Computed properties of ZrTiTa2Co2 (Cmmm)

This crystal was built from ZrTaCo (Fmmm) by making a 1 + 1 superlattice of Zr and Ti (001) planes ({110} on the underlying tetragonal axes).

Method
Structure relaxed by r2SCAN in the program VASP. Relaxed separately: PBEsol (Quantum ESPRESSO) and the machine-learned potential MACE-MPA-0.

Computing times, on virtual CPUs of a shared Intel Xeon server
Method | k-points | One run
r2SCAN (VASP) | 8×8×4 | not given
r2SCAN (GPAW) | 8×8×4 | 9.1 min on 8 CPUs
PBEsol (Quantum ESPRESSO) | 8×8×4 | not given
MGGAC (VASP) | 8×8×4 | not given
MACE-MPA-0 | n/a | under 1 s on 1 CPU
PBEsol+DMFT (w2dynamics) | 8×8×4 | not given
One run is the wall time to compute the 12-atom cell from scratch, at fixed geometry with those k-points, plus any analysis of its bands, orbitals and charges, which differs between methods. DMFT's k-points and times are for primitive cells, which can have fewer atoms, and one run covers its bands and all the iterations of its loop.

The properties listed below are for a state with no moment on Co. The density of states is a broadened average over interpolated bands, and can be 20% or more from the value at the Fermi level itself.

Properties
Property | r2SCAN | PBEsol | MACE-MPA-0
Formation energy (eV/atom) | −0.170 | −0.249 | −0.247
Volume per atom (Å³) | 15.72 | 15.33 | 15.91
Bulk modulus (GPa) | n/a | n/a | 178
Density of states within 0.4 eV of E_F (states/eV per atom) | 1.04 | 1.09 | n/a

It has no band gap in r2SCAN. Dynamical mean-field theory (PBEsol+DMFT in w2dynamics; U = 7.3 eV and J = 0.88 eV on Co d; U = 3.7 eV and J = 0.57 eV on Ti d) describes the paramagnet at 600 K. Such results depend on U and J. The paramagnet is a Fermi liquid. It has a mass enhancement of 1.1 and no large unscreened d moment.

Stability
At 0 K, MACE-MPA-0 finds no imaginary vibration in a supercell of 48 atoms.

Structure
The crystal is orthorhombic (Cmmm). Its primitive cell in extended XYZ format, in Å:
12
Lattice="2.388 -4.3949 0 -5.0018 0.0156 0 0 0 -8.5983" pbc="T T T"
Co 1.194 -2.197 -6.584
Co -2.501 0.008 -2.014
Co -2.501 0.008 -6.584
Co 1.194 -2.197 -2.014
Ti -3.786 -0.71 0
Ti 1.173 -3.67 0
Zr -0.086 -2.918 -4.299
Zr -2.528 -1.461 -4.299
Ta 0 0 -5.74
Ta -1.307 -2.19 -1.384
Ta -1.307 -2.19 -7.215
Ta 0 0 -2.858